Relaxed structures: Ag2Cu

In Ag2Cu, one Ag atom in 24 (site 6 of 6) was replaced by Pd or Pt. All runs used one cell of 36 atoms, in which the atoms and the lattice relaxed.

Ag2Cu (P3m1), relaxed in r2SCAN+D3(BJ)-ATM+SOC:
{"group": "P3m1", "cell": {"a": 2.814, "c": 20.062}, "sites": [["Ag", "1a", 0, 0, 0.6545], ["Ag", "1b", "1/3", "2/3", 0.1068], ["Ag", "1b", "1/3", "2/3", 0.7743], ["Ag", "1c", "2/3", "1/3", 0.2275], ["Ag", "1c", "2/3", "1/3", 0.5345], ["Ag", "1c", "2/3", "1/3", 0.8945], ["Cu", "1a", 0, 0, 0.0006], ["Cu", "1a", 0, 0, 0.3345], ["Cu", "1b", "1/3", "2/3", 0.4274]]}

Ag2Cu (P3m1), relaxed in HSEsol:
{"group": "P3m1", "cell": {"a": 2.815, "c": 19.996}, "sites": [["Ag", "1a", 0, 0, 0.345], ["Ag", "1b", "1/3", "2/3", 0.1064], ["Ag", "1b", "1/3", "2/3", 0.4643], ["Ag", "1b", "1/3", "2/3", 0.7733], ["Ag", "1c", "2/3", "1/3", 0.2259], ["Ag", "1c", "2/3", "1/3", 0.8932], ["Cu", "1a", 0, 0, 0.666], ["Cu", "1a", 0, 0, 0.9997], ["Cu", "1c", "2/3", "1/3", 0.5716]]}

Pd substituting for Ag (site 6 of 6) in Ag2Cu (P3m1), 1 in 24, relaxed in r2SCAN:
{"group": "P3m1", "cell": {"a": 5.648, "c": 20.08}, "sites": [["Ag", "1a", 0, 0, 0.4654], ["Ag", "1a", 0, 0, 0.7723], ["Ag", "1b", "1/3", "2/3", 0.2252], ["Ag", "1b", "1/3", "2/3", 0.897], ["Ag", "1c", "2/3", "1/3", 0.3442], ["Ag", "3d", 0.0002, 0.5001, 0.1048], ["Ag", "3d", 0.0007, 0.5003, 0.7733], ["Ag", "3d", 0.1666, 0.3332, 0.345], ["Ag", "3d", 0.3324, 0.1662, 0.2241], ["Ag", "3d", 0.3333, 0.1666, 0.8931], ["Ag", "3d", 0.5001, 0.0003, 0.4653], ["Cu", "1b", "1/3", "2/3", 0.5724], ["Cu", "1c", "2/3", "1/3", 0.6658], ["Cu", "1c", "2/3", "1/3", 0.9988], ["Cu", "3d", 0.1591, 0.3181, 0.0007], ["Cu", "3d", 0.1675, 0.335, 0.6656], ["Cu", "3d", 0.3333, 0.1666, 0.5728], ["Pd", "1a", 0, 0, 0.1059]]}

Pd substituting for Ag (site 6 of 6) in Ag2Cu (P3m1), 1 in 24, relaxed in PBEsol:
{"group": "P3m1", "cell": {"a": 5.593, "c": 19.885}, "sites": [["Ag", "1a", 0, 0, 0.4645], ["Ag", "1a", 0, 0, 0.7731], ["Ag", "1b", "1/3", "2/3", 0.2254], ["Ag", "1b", "1/3", "2/3", 0.8959], ["Ag", "1c", "2/3", "1/3", 0.3439], ["Ag", "3d", 0.0001, 0.5001, 0.1057], ["Ag", "3d", 0.0005, 0.5002, 0.7737], ["Ag", "3d", 0.1666, 0.3332, 0.3446], ["Ag", "3d", 0.3323, 0.1661, 0.2244], ["Ag", "3d", 0.3332, 0.1666, 0.8933], ["Ag", "3d", 0.5001, 0.0002, 0.4644], ["Cu", "1b", "1/3", "2/3", 0.5718], ["Cu", "1c", "2/3", "1/3", 0.6662], ["Cu", "1c", "2/3", "1/3", 0.9994], ["Cu", "3d", 0.1614, 0.3228, 0.0009], ["Cu", "3d", 0.1671, 0.3343, 0.666], ["Cu", "3d", 0.3334, 0.1667, 0.572], ["Pd", "1a", 0, 0, 0.1061]]}

Pd substituting for Ag (site 6 of 6) in Ag2Cu (P3m1), 1 in 24, relaxed in r2SCAN+D3(BJ)-ATM+SOC:
{"group": "P3m1", "cell": {"a": 5.625, "c": 19.997}, "sites": [["Ag", "1a", 0, 0, 0.4651], ["Ag", "1a", 0, 0, 0.7725], ["Ag", "1b", "1/3", "2/3", 0.2253], ["Ag", "1b", "1/3", "2/3", 0.8967], ["Ag", "1c", "2/3", "1/3", 0.3441], ["Ag", "3d", 0.0002, 0.5001, 0.1051], ["Ag", "3d", 0.0006, 0.5003, 0.7734], ["Ag", "3d", 0.1666, 0.3332, 0.3448], ["Ag", "3d", 0.3324, 0.1662, 0.2243], ["Ag", "3d", 0.3333, 0.1666, 0.8932], ["Ag", "3d", 0.5001, 0.0003, 0.4651], ["Cu", "1b", "1/3", "2/3", 0.5722], ["Cu", "1c", "2/3", "1/3", 0.6659], ["Cu", "1c", "2/3", "1/3", 0.9991], ["Cu", "3d", 0.1601, 0.3201, 0.0008], ["Cu", "3d", 0.1674, 0.3348, 0.6657], ["Cu", "3d", 0.3333, 0.1666, 0.5726], ["Pd", "1a", 0, 0, 0.1059]]}

Pd substituting for Ag (site 6 of 6) in Ag2Cu (P3m1), 1 in 24, relaxed in HSE06:
{"group": "P3m1", "cell": {"a": 5.708, "c": 20.276}, "sites": [["Ag", "1a", 0, 0, 0.464], ["Ag", "1a", 0, 0, 0.7734], ["Ag", "1b", "1/3", "2/3", 0.2255], ["Ag", "1b", "1/3", "2/3", 0.8968], ["Ag", "1c", "2/3", "1/3", 0.3435], ["Ag", "3d", 0.0001, 0.5, 0.1059], ["Ag", "3d", 0.0006, 0.5003, 0.7741], ["Ag", "3d", 0.1666, 0.3331, 0.3443], ["Ag", "3d", 0.332, 0.166, 0.2243], ["Ag", "3d", 0.3332, 0.1666, 0.8934], ["Ag", "3d", 0.5001, 0.0002, 0.4638], ["Cu", "1b", "1/3", "2/3", 0.5713], ["Cu", "1c", "2/3", "1/3", 0.6664], ["Cu", "1c", "2/3", "1/3", 0.9994], ["Cu", "3d", 0.1596, 0.3193, 0.0013], ["Cu", "3d", 0.1672, 0.3345, 0.6662], ["Cu", "3d", 0.3337, 0.1669, 0.5716], ["Pd", "1a", 0, 0, 0.1065]]}

Pd substituting for Ag (site 6 of 6) in Ag2Cu (P3m1), 1 in 24, relaxed in HSEsol:
{"group": "P3m1", "cell": {"a": 5.622, "c": 19.95}, "sites": [["Ag", "1a", 0, 0, 0.4639], ["Ag", "1a", 0, 0, 0.7733], ["Ag", "1b", "1/3", "2/3", 0.2255], ["Ag", "1b", "1/3", "2/3", 0.8962], ["Ag", "1c", "2/3", "1/3", 0.3437], ["Ag", "3d", 0.0001, 0.5, 0.106], ["Ag", "3d", 0.0005, 0.5003, 0.7741], ["Ag", "3d", 0.1666, 0.3332, 0.3444], ["Ag", "3d", 0.3322, 0.1661, 0.2245], ["Ag", "3d", 0.3332, 0.1666, 0.8934], ["Ag", "3d", 0.5001, 0.0003, 0.4638], ["Cu", "1b", "1/3", "2/3", 0.5712], ["Cu", "1c", "2/3", "1/3", 0.6664], ["Cu", "1c", "2/3", "1/3", 0.9995], ["Cu", "3d", 0.1607, 0.3214, 0.0012], ["Cu", "3d", 0.1673, 0.3346, 0.6662], ["Cu", "3d", 0.3332, 0.1666, 0.5716], ["Pd", "1a", 0, 0, 0.1066]]}

Pt substituting for Ag (site 6 of 6) in Ag2Cu (P3m1), 1 in 24, relaxed in r2SCAN:
{"group": "P3m1", "cell": {"a": 5.65, "c": 20.079}, "sites": [["Ag", "1a", 0, 0, 0.4656], ["Ag", "1a", 0, 0, 0.7722], ["Ag", "1b", "1/3", "2/3", 0.2262], ["Ag", "1b", "1/3", "2/3", 0.8974], ["Ag", "1c", "2/3", "1/3", 0.3436], ["Ag", "3d", 0.0001, 0.5001, 0.1051], ["Ag", "3d", 0.0008, 0.5004, 0.7733], ["Ag", "3d", 0.1665, 0.3329, 0.3452], ["Ag", "3d", 0.3318, 0.1659, 0.224], ["Ag", "3d", 0.3331, 0.1666, 0.893], ["Ag", "3d", 0.5002, 0.0005, 0.4654], ["Cu", "1b", "1/3", "2/3", 0.5724], ["Cu", "1c", "2/3", "1/3", 0.6659], ["Cu", "1c", "2/3", "1/3", 0.9983], ["Cu", "3d", 0.1595, 0.319, 0.0008], ["Cu", "3d", 0.1676, 0.3353, 0.6656], ["Cu", "3d", 0.3335, 0.1667, 0.5729], ["Pt", "1a", 0, 0, 0.1045]]}

Pt substituting for Ag (site 6 of 6) in Ag2Cu (P3m1), 1 in 24, relaxed in PBEsol:
{"group": "P3m1", "cell": {"a": 5.596, "c": 19.885}, "sites": [["Ag", "1a", 0, 0, 0.4646], ["Ag", "1a", 0, 0, 0.7729], ["Ag", "1b", "1/3", "2/3", 0.2261], ["Ag", "1b", "1/3", "2/3", 0.8964], ["Ag", "1c", "2/3", "1/3", 0.3435], ["Ag", "3d", 0.0001, 0.5, 0.1059], ["Ag", "3d", 0.0006, 0.5003, 0.7737], ["Ag", "3d", 0.1665, 0.333, 0.3448], ["Ag", "3d", 0.3319, 0.166, 0.2244], ["Ag", "3d", 0.3331, 0.1666, 0.8931], ["Ag", "3d", 0.5002, 0.0004, 0.4645], ["Cu", "1b", "1/3", "2/3", 0.5717], ["Cu", "1c", "2/3", "1/3", 0.6662], ["Cu", "1c", "2/3", "1/3", 0.9989], ["Cu", "3d", 0.1611, 0.3223, 0.001], ["Cu", "3d", 0.1674, 0.3348, 0.666], ["Cu", "3d", 0.3333, 0.1667, 0.5721], ["Pt", "1a", 0, 0, 0.1052]]}

Pt substituting for Ag (site 6 of 6) in Ag2Cu (P3m1), 1 in 24, relaxed in r2SCAN+D3(BJ)-ATM+SOC:
{"group": "P3m1", "cell": {"a": 5.627, "c": 19.995}, "sites": [["Ag", "1a", 0, 0, 0.4653], ["Ag", "1a", 0, 0, 0.7723], ["Ag", "1b", "1/3", "2/3", 0.2262], ["Ag", "1b", "1/3", "2/3", 0.8971], ["Ag", "1c", "2/3", "1/3", 0.3435], ["Ag", "3d", 0.0001, 0.5, 0.1054], ["Ag", "3d", 0.0007, 0.5004, 0.7733], ["Ag", "3d", 0.1665, 0.333, 0.345], ["Ag", "3d", 0.3318, 0.1659, 0.2242], ["Ag", "3d", 0.3331, 0.1666, 0.8931], ["Ag", "3d", 0.5002, 0.0005, 0.4651], ["Cu", "1b", "1/3", "2/3", 0.5722], ["Cu", "1c", "2/3", "1/3", 0.6659], ["Cu", "1c", "2/3", "1/3", 0.9986], ["Cu", "3d", 0.1601, 0.3201, 0.0009], ["Cu", "3d", 0.1676, 0.3351, 0.6656], ["Cu", "3d", 0.3335, 0.1667, 0.5726], ["Pt", "1a", 0, 0, 0.1047]]}

Pt substituting for Ag (site 6 of 6) in Ag2Cu (P3m1), 1 in 24, relaxed in HSE06:
{"group": "P3m1", "cell": {"a": 5.708, "c": 20.268}, "sites": [["Ag", "1a", 0, 0, 0.464], ["Ag", "1a", 0, 0, 0.7731], ["Ag", "1b", "1/3", "2/3", 0.2262], ["Ag", "1b", "1/3", "2/3", 0.8977], ["Ag", "1c", "2/3", "1/3", 0.3428], ["Ag", "3d", 0.0001, 0.5, 0.106], ["Ag", "3d", 0.0008, 0.5004, 0.7742], ["Ag", "3d", 0.1665, 0.3329, 0.3444], ["Ag", "3d", 0.3314, 0.1657, 0.224], ["Ag", "3d", 0.3331, 0.1666, 0.8932], ["Ag", "3d", 0.5002, 0.0005, 0.4638], ["Cu", "1b", "1/3", "2/3", 0.5712], ["Cu", "1c", "2/3", "1/3", 0.6665], ["Cu", "1c", "2/3", "1/3", 0.9989], ["Cu", "3d", 0.1585, 0.317, 0.0017], ["Cu", "3d", 0.1675, 0.3351, 0.6662], ["Cu", "3d", 0.3338, 0.1669, 0.5717], ["Pt", "1a", 0, 0, 0.1057]]}

Pt substituting for Ag (site 6 of 6) in Ag2Cu (P3m1), 1 in 24, relaxed in HSEsol:
{"group": "P3m1", "cell": {"a": 5.622, "c": 19.947}, "sites": [["Ag", "1a", 0, 0, 0.464], ["Ag", "1a", 0, 0, 0.7731], ["Ag", "1b", "1/3", "2/3", 0.2262], ["Ag", "1b", "1/3", "2/3", 0.8969], ["Ag", "1c", "2/3", "1/3", 0.3432], ["Ag", "3d", 0.0001, 0.5, 0.1061], ["Ag", "3d", 0.0007, 0.5004, 0.7741], ["Ag", "3d", 0.1665, 0.333, 0.3445], ["Ag", "3d", 0.3317, 0.1658, 0.2243], ["Ag", "3d", 0.3331, 0.1666, 0.8931], ["Ag", "3d", 0.5002, 0.0004, 0.4638], ["Cu", "1b", "1/3", "2/3", 0.5712], ["Cu", "1c", "2/3", "1/3", 0.6665], ["Cu", "1c", "2/3", "1/3", 0.9991], ["Cu", "3d", 0.1598, 0.3197, 0.0014], ["Cu", "3d", 0.1675, 0.3349, 0.6662], ["Cu", "3d", 0.3336, 0.1668, 0.5716], ["Pt", "1a", 0, 0, 0.1058]]}
